Relaxed structures: ZrTe

Films of ZrTe with (100) faces were cut to different thicknesses. Each has the bulk's composition, and bare surfaces. The in-plane lattice was held at the bulk's, and all atoms relaxed.

The (100) surface of ZrTe (Pnma), 3.7 Å film, relaxed in PBE (Quantum ESPRESSO):
4
Lattice="3.8019 0 0 0 7.0376 0 0 0 16.07" pbc="T T F"
Te 0.95 3.107 6.32
Zr 2.851 1.645 7.969
Zr 0.95 5.393 8.101
Te 2.851 3.931 9.75

The (100) surface of ZrTe (Pnma), 7.4 Å film, relaxed in PBE (Quantum ESPRESSO):
8
Lattice="3.8019 0 0 0 7.0376 0 0 0 19.7772" pbc="T T F"
Te 0.95 3.088 5.973
Zr 2.851 2.314 8.041
Zr 0.95 4.724 8.278
Te 0.95 0.431 9.353
Te 2.851 3.95 10.425
Zr 2.851 1.205 11.499
Zr 0.95 5.833 11.736
Te 2.851 6.607 13.804

The (100) surface of ZrTe (Pnma), 14.8 Å film, relaxed in PBE (Quantum ESPRESSO):
16
Lattice="3.8019 0 0 0 7.0376 0 0 0 27.1916" pbc="T T F"
Te 0.95 3.039 6.441
Zr 2.851 1.383 8.013
Zr 0.95 5.571 8.03
Te 2.851 4.019 9.613
Te 0.95 0.546 10.152
Zr 0.95 4.874 11.686
Zr 2.851 2.179 11.813
Te 2.851 6.539 13.28
Te 0.95 3.021 13.912
Zr 0.95 5.698 15.379
Zr 2.851 1.355 15.506
Te 2.851 4.065 17.039
Te 0.95 0.5 17.579
Zr 2.851 2.052 19.162
Zr 0.95 4.902 19.179
Te 2.851 6.558 20.751
